Relaxed structures: Sc3AlN4

One point defect at a time was put into Sc3AlN4: N vacancy; Al-on-Sc antisite; Ar interstitial. The perfect cell has 32 atoms. Its lattice was held, and the atoms relaxed.

A neutral N vacancy in Sc3AlN4 (P-43m), 32-atom cell, spin-polarized, relaxed in r2SCAN (VASP):
{"group": "R3m", "cell": {"a": 13.453, "c": 8.238}, "sites": [["Al", "3a", 0, 0, 0.7368], ["Al", "9b", 0.0017, 0.5008, 0.7518], ["N", "9b", 0.0792, 0.1584, 0.6662], ["N", "9b", 0.1668, 0.3335, 0.3205], ["N", "9b", 0.1806, 0.0903, 0.3382], ["N", "18c", 0.0086, 0.2523, 0.0069], ["Sc", "9b", 0.083, 0.1661, 0.4123], ["Sc", "9b", 0.1659, 0.0829, 0.0875], ["Sc", "18c", 0.0004, 0.2498, 0.7509]]}

A neutral N vacancy in Sc3AlN4 (P-43m), 32-atom cell, spin-polarized, relaxed in PBEsol (VASP) (doubtful):
{"group": "R3m", "cell": {"a": 13.387, "c": 8.198}, "sites": [["Al", "3a", 0, 0, 0.7357], ["Al", "9b", 0.0017, 0.5008, 0.7518], ["N", "9b", 0.0795, 0.1591, 0.6665], ["N", "9b", 0.1668, 0.3336, 0.3217], ["N", "9b", 0.1792, 0.0896, 0.3373], ["N", "18c", 0.0077, 0.2522, 0.0065], ["Sc", "9b", 0.0831, 0.1661, 0.4126], ["Sc", "9b", 0.1672, 0.0836, 0.0877], ["Sc", "18c", 0.0004, 0.2497, 0.7509]]}

A neutral Al-on-Sc antisite in Sc3AlN4 (P-43m), 32-atom cell, relaxed in r2SCAN (VASP):
{"group": "I-42m", "cell": {"a": 9.513, "c": 9.513}, "sites": [["Al", "2a", 0, 0, 0], ["Al", "8i", 0.2471, 0.2471, 0.0014], ["N", "8i", 0.1227, 0.1227, 0.891], ["N", "8i", 0.1341, 0.1341, 0.3825], ["N", "16j", 0.1315, 0.367, 0.6194], ["Sc", "2b", 0, 0, 0.5], ["Sc", "4c", 0, 0.5, 0], ["Sc", "16j", 0.0007, 0.2478, 0.2471]]}

A neutral Al-on-Sc antisite in Sc3AlN4 (P-43m), 32-atom cell, relaxed in PBEsol (VASP):
{"group": "I-42m", "cell": {"a": 9.466, "c": 9.466}, "sites": [["Al", "2a", 0, 0, 0], ["Al", "8i", 0.2473, 0.2473, 0.001], ["N", "8i", 0.1229, 0.1229, 0.8896], ["N", "8i", 0.1333, 0.1333, 0.3819], ["N", "16j", 0.1308, 0.3676, 0.6199], ["Sc", "2b", 0, 0, 0.5], ["Sc", "4c", 0, 0.5, 0], ["Sc", "16j", 0.0007, 0.248, 0.2474]]}

A neutral Al-on-Sc antisite in Sc3AlN4 (P-43m), 32-atom cell, relaxed in LDA (CP2K):
{"group": "I-42m", "cell": {"a": 9.38, "c": 9.38}, "sites": [["Al", "2a", 0, 0, 0], ["Al", "8i", 0.2474, 0.2474, 0.0009], ["N", "8i", 0.1229, 0.1229, 0.8895], ["N", "8i", 0.1331, 0.1331, 0.3817], ["N", "16j", 0.1308, 0.3677, 0.62], ["Sc", "2b", 0, 0, 0.5], ["Sc", "4c", 0, 0.5, 0], ["Sc", "16j", 0.0006, 0.248, 0.2474]]}

A neutral Ar interstitial in Sc3AlN4 (P-43m), 32-atom cell, relaxed in r2SCAN (VASP):
33
Lattice="-6.7266 -4.7564 0 6.7266 -4.7564 0 0 -4.7564 6.7266" pbc="T T T"
Al -3.363 -4.921 0.056
Ar 3.363 -3.977 1.103
Sc 1.702 -7.223 1.583
N -3.363 -3.733 1.566
Sc -1.702 -2.467 1.583
N -0.068 -8.408 1.659
N 0.068 -3.651 1.659
Sc -5.141 -6.98 1.804
Sc -1.586 -6.98 1.804
N -3.363 -7.309 3.117
Sc -3.363 -4.974 3.217
N 1.351 -10.481 3.346
Al -0.144 -9.473 3.274
N 1.668 -5.913 3.259
N 5.059 -5.913 3.259
N -1.351 -5.724 3.346
Al 0.144 -4.717 3.274
Sc -3.363 -9.494 3.583
Sc -4.964 -7.238 4.818
Sc -1.762 -7.238 4.818
N -0.06 -8.406 4.87
Sc 1.658 -7.219 4.943
Sc 5.069 -7.219 4.943
N 0.06 -3.649 4.87
N 3.363 -8.508 4.957
N -3.363 -8.569 5.358
Al 3.363 -9.997 6.041
N 1.768 -10.764 6.552
Sc -0.004 -9.568 6.604
N -1.768 -6.008 6.552
Sc 0.004 -4.811 6.604
N -1.764 -10.766 6.69
N 1.764 -6.01 6.69

A neutral Ar interstitial in Sc3AlN4 (P-43m), 32-atom cell, relaxed in PBEsol (VASP):
33
Lattice="-6.6935 -4.7331 0 6.6935 -4.7331 0 0 -4.7331 6.6935" pbc="T T T"
Al -3.347 -4.899 0.059
Ar 3.347 -3.956 1.102
N -0.066 -8.361 1.643
Sc 1.692 -7.185 1.577
N -3.347 -3.702 1.562
N 0.066 -3.628 1.643
Sc -1.692 -2.452 1.577
Sc -5.113 -6.95 1.791
Sc -1.58 -6.95 1.791
N -3.347 -7.268 3.108
N 1.666 -5.891 3.244
N 5.027 -5.891 3.244
Sc -3.347 -4.945 3.199
N 1.357 -10.436 3.332
Al -0.147 -9.425 3.258
N -1.357 -5.703 3.332
Al 0.147 -4.692 3.258
Sc -3.347 -9.449 3.559
Sc -4.944 -7.204 4.796
Sc -1.749 -7.204 4.796
N 3.347 -8.453 4.925
N -0.052 -8.362 4.856
Sc 1.652 -7.181 4.921
Sc 5.042 -7.181 4.921
N 0.052 -3.629 4.856
N -3.347 -8.516 5.323
Al 3.347 -9.964 5.99
N 1.745 -10.717 6.526
N -1.745 -5.984 6.526
Sc -0.003 -9.521 6.575
Sc 0.003 -4.788 6.575
N -1.747 -10.717 6.656
N 1.747 -5.984 6.656
